Relaxed structures: GeSi3

One point defect at a time was put into GeSi3: Si vacancy (site 3 of 5); Ge vacancy (site 2 of 3); Ge interstitial. The perfect cell has 24 atoms. Its lattice was held, and the atoms relaxed.

GeSi3 (R3), relaxed in PBE (VASP):
{"group": "R3", "cell": {"a": 6.755, "c": 19.326}, "sites": [["Ge", "3a", 0, 0, 0.1895], ["Ge", "3a", 0, 0, 0.5183], ["Ge", "3a", 0, 0, 0.6466], ["Si", "3a", 0, 0, 0.3158], ["Si", "3a", 0, 0, 0.8536], ["Si", "3a", 0, 0, 0.978], ["Si", "9b", 0.0025, 0.34, 0.6882], ["Si", "9b", 0.0027, 0.3294, 0.8112]]}

A neutral Si vacancy (site 3 of 5) in GeSi3 (R3), 24-atom cell, spin-polarized, relaxed in PBEsol (GPAW):
23
Lattice="6.7039 0 0 -3.3519 5.8057 0 0 3.8705 12.7927" pbc="T T T"
Si 3.352 1.935 0.236
Si 3.352 5.806 0.325
Ge 0 3.87 0.462
Ge 3.352 1.935 2.697
Si 3.352 5.806 2.764
Ge 0 3.87 2.916
Si 5.568 1.882 3.65
Si 2.29 3.881 3.65
Si -1.155 5.848 3.65
Si 5.536 1.949 6.05
Si 2.248 3.82 6.05
Si -1.08 5.843 6.05
Si 0 3.87 6.795
Ge 3.352 5.806 6.863
Si 0 7.741 6.982
Ge 0 3.87 9.243
Ge 3.352 5.806 9.341
Si 2.448 3.465 9.908
Si -0.873 6.194 9.908
Si 1.777 7.759 9.908
Si 2.235 3.84 12.287
Si -1.091 5.821 12.287
Si 2.209 7.756 12.287

A neutral Si vacancy (site 3 of 5) in GeSi3 (R3), 24-atom cell, spin-polarized, relaxed in PBE (VASP):
23
Lattice="6.7553 0 0 -3.3776 5.8503 0 0 3.9002 12.8838" pbc="T T T"
Si 3.378 1.95 0.264
Si 3.378 5.85 0.348
Ge 0 3.9 0.445
Ge 3.378 1.95 2.737
Si 3.378 5.85 2.787
Ge 0 3.9 2.92
Si 5.625 1.895 3.669
Si 2.302 3.923 3.669
Si -1.171 5.882 3.669
Si 5.602 1.969 6.07
Si 2.249 3.867 6.07
Si -1.096 5.864 6.07
Si 0 3.9 6.841
Ge 3.378 5.85 6.914
Si 0 7.8 6.883
Ge 0 3.9 9.31
Ge 3.378 5.85 9.419
Si 2.441 3.535 10.02
Si -0.904 6.197 10.02
Si 1.841 7.819 10.02
Si 2.243 3.888 12.397
Si -1.11 5.849 12.397
Si 2.245 7.815 12.397

A neutral Ge vacancy (site 2 of 3) in GeSi3 (R3), 24-atom cell, relaxed in PBEsol (GPAW):
23
Lattice="6.7039 0 0 -3.3519 5.8057 0 0 3.8705 12.7927" pbc="T T T"
Si 3.352 1.935 0.39
Si 3.352 5.806 0.438
Ge 0 3.87 2.357
Ge 3.352 1.935 2.8
Si 3.352 5.806 2.813
Si 5.645 1.982 3.537
Si 2.165 3.898 3.537
Si -1.106 5.732 3.537
Si 5.588 1.987 5.945
Si 2.189 3.845 5.945
Si -1.073 5.779 5.945
Si 0 7.741 6.746
Si 0 3.87 6.82
Ge 3.352 5.806 6.77
Si 0 7.741 9.156
Ge 0 3.87 9.275
Ge 3.352 5.806 9.297
Si 2.268 3.803 10.11
Si -1.076 5.868 10.11
Si 2.16 7.746 10.11
Si -1.06 5.892 12.494
Si 2.132 7.747 12.494
Si -1.071 9.584 12.494

A neutral Ge vacancy (site 2 of 3) in GeSi3 (R3), 24-atom cell, relaxed in PBE (VASP):
23
Lattice="6.7553 0 0 -3.3776 5.8503 0 0 3.9002 12.8838" pbc="T T T"
Si 3.378 1.95 0.394
Si 3.378 5.85 0.461
Ge 0 3.9 2.471
Ge 3.378 1.95 2.823
Si 3.378 5.85 2.849
Si 5.678 1.976 3.581
Si 2.205 3.93 3.581
Si -1.128 5.795 3.581
Si 5.618 2 5.995
Si 2.214 3.865 5.995
Si -1.077 5.835 5.995
Si 0 3.9 6.833
Ge 3.378 5.85 6.81
Si 0 7.8 6.816
Si 0 7.8 9.243
Ge 0 3.9 9.305
Ge 3.378 5.85 9.355
Si 2.277 3.838 10.165
Si -1.084 5.903 10.165
Si 2.185 7.81 10.165
Si 2.255 3.875 12.545
Si -1.106 5.865 12.545
Si 2.229 7.81 12.545

A neutral Ge interstitial in GeSi3 (R3), 24-atom cell, relaxed in PBEsol (GPAW):
25
Lattice="6.7039 0 0 -3.3519 5.8057 0 0 3.8705 12.7927" pbc="T T T"
Si 3.332 2.036 0.305
Ge -0.023 3.867 0.428
Si 3.28 5.863 0.363
Ge 3.3 1.967 2.717
Si 3.285 5.834 2.746
Ge -0.061 3.875 2.854
Si 5.523 1.907 3.597
Si 2.212 3.917 3.566
Si -1.213 5.849 3.562
Si 2.154 3.888 5.909
Si -1.168 5.852 5.928
Si 5.484 1.969 5.951
Si -0.074 3.895 6.647
Ge 3.281 5.823 6.745
Si -0.096 7.796 6.723
Ge -0.145 3.896 9.033
Si -0.113 7.751 9.076
Ge 3.227 5.847 9.175
Si -1.168 5.856 9.951
Si 2.027 7.794 9.963
Si 3.611 3.913 10.503
Ge -2.042 8.43 10.551
Si -1.168 5.828 12.302
Si 2.204 7.815 12.31
Si 2.223 3.921 12.49

A neutral Ge interstitial in GeSi3 (R3), 24-atom cell, relaxed in PBE (VASP):
25
Lattice="6.7553 0 0 -3.3776 5.8503 0 0 3.9002 12.8838" pbc="T T T"
Si 3.367 2.041 0.304
Ge -0.011 3.888 0.427
Si 3.319 5.9 0.373
Ge 3.325 1.985 2.738
Si 3.311 5.878 2.773
Ge -0.059 3.906 2.88
Si 5.567 1.919 3.622
Si 2.232 3.952 3.602
Si -1.226 5.896 3.589
Si 5.519 1.987 5.985
Si 2.167 3.907 5.958
Si -1.175 5.897 5.963
Si -0.082 3.923 6.681
Ge 3.304 5.868 6.786
Si -0.097 7.849 6.774
Ge -0.171 3.935 9.086
Si -0.105 7.792 9.144
Ge 3.255 5.912 9.247
Si -1.183 5.911 10.035
Si 2.029 7.874 10.049
Si 3.61 3.944 10.554
Ge -2.06 8.514 10.607
Si -1.169 5.857 12.398
Si 2.24 7.869 12.407
Si 2.253 3.946 12.575
